Relaxed structures: Co3Ni5

One point defect at a time was put into Co3Ni5: Co vacancy (site 1 of 3); Ni vacancy (site 3 of 5); Co-on-Ni antisite (site 4 of 5). The perfect cell has 32 atoms. Its lattice was held, and the atoms relaxed.

A neutral Co vacancy (site 1 of 3) in Co3Ni5 (Pmm2), 32-atom cell, spin-polarized, relaxed in r2SCAN:
{"group": "Fmm2", "cell": {"a": 7.99, "b": 9.831, "c": 17.227}, "sites": [["Co", "4a", 0, 0, 0.4981], ["Co", "8b", 0.25, 0.25, 0.0802], ["Co", "8c", 0, 0.1235, 0.1231], ["Co", "8c", 0, 0.124, 0.6245], ["Co", "8c", 0, 0.2463, 0.0001], ["Co", "8d", 0.2489, 0, 0.0796], ["Ni", "4a", 0, 0, 0.2489], ["Ni", "4a", 0, 0, 0.7488], ["Ni", "8b", 0.25, 0.25, 0.3319], ["Ni", "8c", 0, 0.1245, 0.8752], ["Ni", "8c", 0, 0.1251, 0.3738], ["Ni", "8c", 0, 0.2497, 0.248], ["Ni", "8d", 0.2488, 0, 0.8323], ["Ni", "16e", 0.2486, 0.1243, 0.9571], ["Ni", "16e", 0.2496, 0.1247, 0.2068]]}

A neutral Co vacancy (site 1 of 3) in Co3Ni5 (Pmm2), 32-atom cell, spin-polarized, relaxed in PBEsol:
{"group": "Fmm2", "cell": {"a": 7.958, "b": 9.811, "c": 17.047}, "sites": [["Co", "4a", 0, 0, 0.4986], ["Co", "8b", 0.25, 0.25, 0.0807], ["Co", "8c", 0, 0.1235, 0.1225], ["Co", "8c", 0, 0.124, 0.6233], ["Co", "8c", 0, 0.2481, 0.9996], ["Co", "8d", 0.2485, 0, 0.0802], ["Ni", "4a", 0, 0, 0.2484], ["Ni", "4a", 0, 0, 0.7485], ["Ni", "8b", 0.25, 0.25, 0.332], ["Ni", "8c", 0, 0.1241, 0.8754], ["Ni", "8c", 0, 0.1252, 0.3741], ["Ni", "8c", 0, 0.2497, 0.2477], ["Ni", "8d", 0.2492, 0, 0.8324], ["Ni", "16e", 0.2483, 0.1244, 0.958], ["Ni", "16e", 0.2497, 0.1248, 0.2063]]}

A neutral Ni vacancy (site 3 of 5) in Co3Ni5 (Pmm2), 32-atom cell, spin-polarized, relaxed in r2SCAN:
{"group": "Fmm2", "cell": {"a": 7.99, "b": 9.831, "c": 17.227}, "sites": [["Co", "4a", 0, 0, 0.25], ["Co", "4a", 0, 0, 0.7499], ["Co", "8c", 0, 0.122, 0.6215], ["Co", "8c", 0, 0.1263, 0.1246], ["Co", "8c", 0, 0.2498, 0.2507], ["Co", "16e", 0.2487, 0.125, 0.7052], ["Ni", "4a", 0, 0, 0.9996], ["Ni", "8b", 0.25, 0.25, 0.0807], ["Ni", "8b", 0.25, 0.25, 0.3329], ["Ni", "8c", 0, 0.124, 0.3748], ["Ni", "8c", 0, 0.1248, 0.8741], ["Ni", "8c", 0, 0.2498, 0.9984], ["Ni", "8d", 0.249, 0, 0.5795], ["Ni", "8d", 0.249, 0, 0.3327], ["Ni", "16e", 0.2466, 0.124, 0.4571]]}

A neutral Ni vacancy (site 3 of 5) in Co3Ni5 (Pmm2), 32-atom cell, spin-polarized, relaxed in PBEsol:
{"group": "Fmm2", "cell": {"a": 7.958, "b": 9.811, "c": 17.047}, "sites": [["Co", "4a", 0, 0, 0.2487], ["Co", "4a", 0, 0, 0.7488], ["Co", "8c", 0, 0.1242, 0.6233], ["Co", "8c", 0, 0.1249, 0.1243], ["Co", "8c", 0, 0.2498, 0.7484], ["Co", "16e", 0.2495, 0.1246, 0.7059], ["Ni", "4a", 0, 0, 0.9992], ["Ni", "8b", 0.25, 0.25, 0.0819], ["Ni", "8b", 0.25, 0.25, 0.332], ["Ni", "8c", 0, 0.1239, 0.3743], ["Ni", "8c", 0, 0.1252, 0.8736], ["Ni", "8c", 0, 0.2492, 0.499], ["Ni", "8d", 0.2478, 0, 0.5806], ["Ni", "8d", 0.2493, 0, 0.3322], ["Ni", "16e", 0.2465, 0.124, 0.4573]]}

A neutral Co-on-Ni antisite (site 4 of 5) in Co3Ni5 (Pmm2), 32-atom cell, spin-polarized, relaxed in r2SCAN:
{"group": "Fmm2", "cell": {"a": 7.99, "b": 9.831, "c": 17.227}, "sites": [["Co", "4a", 0, 0, 0.0799], ["Co", "8b", 0.25, 0.25, 0.4996], ["Co", "8c", 0, 0.1248, 0.4559], ["Co", "8c", 0, 0.1255, 0.9551], ["Co", "8d", 0.2493, 0, 0.0011], ["Co", "16e", 0.2498, 0.1246, 0.3743], ["Ni", "4a", 0, 0, 0.3311], ["Ni", "4a", 0, 0, 0.5823], ["Ni", "4a", 0, 0, 0.8309], ["Ni", "8b", 0.25, 0.25, 0.249], ["Ni", "8c", 0, 0.1244, 0.2062], ["Ni", "8c", 0, 0.1253, 0.7067], ["Ni", "8c", 0, 0.2499, 0.0822], ["Ni", "8c", 0, 0.25, 0.8312], ["Ni", "8d", 0.2498, 0, 0.7489], ["Ni", "16e", 0.2493, 0.1255, 0.1238]]}

A neutral Co-on-Ni antisite (site 4 of 5) in Co3Ni5 (Pmm2), 32-atom cell, spin-polarized, relaxed in PBEsol:
{"group": "Fmm2", "cell": {"a": 7.958, "b": 9.811, "c": 17.047}, "sites": [["Co", "4a", 0, 0, 0.081], ["Co", "8b", 0.25, 0.25, 0.4986], ["Co", "8c", 0, 0.125, 0.4564], ["Co", "8c", 0, 0.1253, 0.9562], ["Co", "8d", 0.2492, 0, 0.9991], ["Co", "16e", 0.25, 0.1248, 0.3746], ["Ni", "4a", 0, 0, 0.3322], ["Ni", "4a", 0, 0, 0.5813], ["Ni", "4a", 0, 0, 0.8322], ["Ni", "8b", 0.25, 0.25, 0.2492], ["Ni", "8c", 0, 0.1247, 0.2064], ["Ni", "8c", 0, 0.1251, 0.7065], ["Ni", "8c", 0, 0.2494, 0.0813], ["Ni", "8c", 0, 0.2499, 0.3321], ["Ni", "8d", 0.2499, 0, 0.7492], ["Ni", "16e", 0.2492, 0.1251, 0.1232]]}
